Crystal record: MoIr5 (Cmmm)

The starting structure is a calculated one from the Alexandria database (agm003203813).

How was it computed?
r2SCAN: meta-GGA DFT (VASP), gave the structure
PET-OMat-S: machine-learned potential, relaxed for itself
BEEF-vdW: plane-wave DFT (VASP), relaxed for itself

Computing times, on virtual CPUs of a shared Intel Xeon server
Method | k-points | One run
r2SCAN (VASP) | 11×11×10 | not given
r2SCAN (GPAW) | 11×11×10 | 9.3 min on 8 CPUs
BEEF-vdW (VASP) | 11×11×10 | not given
PET-OMat-S | n/a | under 1 s on 1 CPU
One run is the wall time to compute the 6-atom cell from scratch, at fixed geometry with those k-points, plus any analysis of its bands, orbitals and charges, which differs between methods.

BEEF-vdW is a GGA with nonlocal correlation for dispersion forces, fitted with surface chemistry in mind. The density of states is a broadened average over interpolated bands, and can be 20% or more from the value at the Fermi level itself.

Where are the atoms?
The crystal is orthorhombic (Cmmm). Its primitive cell in extended XYZ format, in Å:
6
Lattice="1.9328 -5.7809 0 1.9328 5.7809 0 0 0 3.8811" pbc="T T T"
Mo 0 0 0
Ir 1.933 0 1.941
Ir 1.933 -1.855 0
Ir 1.933 1.855 0
Ir 1.933 -3.862 1.941
Ir 1.933 3.862 1.941

What does the calculation predict?
Property | Method and value
Formation energy (eV/atom) | r2SCAN gives −0.223, PET-OMat-S gives −0.218, BEEF-vdW gives −0.204
Volume per atom (Å³) | r2SCAN gives 14.45, PET-OMat-S gives 14.64, BEEF-vdW gives 14.77
Bulk modulus (GPa) | PET-OMat-S gives 327
Density of states at E_F (states/eV per atom) | r2SCAN gives 0.67, BEEF-vdW gives 0.75

It has no band gap in r2SCAN, and the states at the Fermi level are mainly Ir d.

What has been measured?
A sample of this composition has been made, with a cell that fits Fm-3m (quoted by Michalik and Brophy, 1963).

What is known of its stability?
At 0 K, PET-OMat-S finds no imaginary vibration in a supercell of 48 atoms.